Computed properties of Ga2AlIn4P7 (Imm2)

Ga2AlIn4P7 was modelled from Ga2Al5P7 (Imm2; itself made from AlP by substitution) by replacing 80% of the Al by In in an ordered pattern.

We optimised the atoms and lattice with plane-wave HSE06, keeping the symmetry. For comparison we relaxed it with r2SCAN and the machine-learned potential PET-OMat-S.

Computing times, on virtual CPUs of a shared Intel Xeon server
Method | k-points | One run
HSE06 | 3×3×3 | 2.6 min on 2 CPUs
r2SCAN | 6×6×6 | 2.9 min on 4 CPUs
PET-OMat-S | n/a | under 1 s on 1 CPU
One run is the wall time to compute the 14-atom cell from scratch, at fixed geometry with those k-points, plus any analysis of its bands, orbitals and charges, which differs between methods. Semilocal runs correct the energies, forces and stresses of HSE06 for a coarse k-mesh, and a single run's time leaves them out.

The formation energy's elemental references include orthorhombic P. The HSE06 k-mesh is coarse, which can put its gap about 0.1 eV off.

The crystal is orthorhombic (Imm2). Its primitive cell in fractional coordinates:
a, b, c = 4.034, 5.71, 14.582 Å; α, β, γ = 78.71°, 97.95°, 90°
In 0.3541 0.6465 0.7081
In 0.929 0.0698 0.858
In 0.071 0.9279 0.142
In 0.6459 0.3546 0.2919
Al 0.5 0.4986 0
P 0.8525 0.3802 0.7051
P 0.4311 0.8012 0.8622
P 0 0.2733 0
P 0.5689 0.6634 0.1378
P 0.1475 0.0853 0.2949
P 0.7181 0.5523 0.4362
P 0.2819 0.9886 0.5638
Ga 0.2171 0.7869 0.4343
Ga 0.7829 0.2212 0.5657

At 0 K, HSE06 finds no imaginary vibration at the zone centre.

Band gap (eV): HSE06 gives 1.98, r2SCAN gives 1.57
Formation energy (eV/atom): HSE06 gives −0.431, r2SCAN gives −0.457, PET-OMat-S gives −0.332
Volume per atom (Å³): HSE06 gives 23.29, r2SCAN gives 23.29, PET-OMat-S gives 23.87
Bulk modulus (GPa): PET-OMat-S gives 66

In HSE06 the gap is direct.